LiAuCl2 (I-42d)

This crystal was modelled from LiAgCl2 (I-42d) by replacing Ag by Au.

We optimised the atoms and lattice with plane-wave r2SCAN in our DFT code, keeping the symmetry. We then ran the hybrid HSE06 (VASP) on the result. For comparison we relaxed it with PBEsol (our DFT code).

Computing times, on virtual CPUs of a shared AMD EPYC server
Method | k-points | One run
r2SCAN (our DFT code) | 6×6×6 | 52 s on 1 CPU
PBEsol (our DFT code) | 6×6×6 | 25 s on 1 CPU
TASK (VASP) | 6×6×6 | not given
r2SCAN+D3(BJ) (our DFT code) | 6×6×6 | 32 s on 1 CPU
HSE06 (VASP) | 4×4×4 | not given
PBE0 (our DFT code) | 4×4×4 | 59 s on 2 CPUs
One run is the wall time to compute the 8-atom cell from scratch, at fixed geometry with those k-points, plus any analysis of its bands, orbitals and charges, which differs between methods.

A machine-learned potential finds that this structure, once disturbed, distorts and gains at least 143 meV per atom.

data_LiAuCl2
_symmetry_space_group_name_H-M 'I-42d'
_symmetry_Int_Tables_number 122
_cell_length_a 5.741
_cell_length_b 5.741
_cell_length_c 11.177
_cell_angle_alpha 90
_cell_angle_beta 90
_cell_angle_gamma 90
loop_
_atom_site_label
_atom_site_fract_x
_atom_site_fract_y
_atom_site_fract_z
Li1 0 0 0
Cl1 0.25 0.2841 0.375
Au1 0 0 0.5

At 0 K, r2SCAN finds it unstable, with imaginary vibration at the zone centre (down to 76i cm⁻¹).

Property | Method and value
Band gap (eV) | r2SCAN gives 1.49, HSE06 gives 2.54, PBEsol gives 1.11
Formation energy (eV/atom) | r2SCAN gives −0.990, PBEsol gives −0.839
Volume per atom (Å³) | r2SCAN gives 23.03, PBEsol gives 22.43
Harmonic-mean electron mass (m_e) | r2SCAN gives 0.432, PBEsol gives 0.379
Harmonic-mean hole mass (m_e) | r2SCAN gives 2.93, PBEsol gives 2.00
Long-wavelength refractive index | r2SCAN gives 1.89

In r2SCAN the gap is direct; the valence edge is mainly Au d and Cl p. TASK in the program VASP disagrees on the harmonic-mean electron mass, giving 0.571 m_e. PBE0 typically makes a semiconductor's gap 0.5 eV too wide. The hybrid PBE0 in our DFT code disagrees on the band gap, giving 3.25 eV. The machine-learned potential SevenNet-l3i5+D3(BJ) has no result, as it relaxes the crystal to another structure.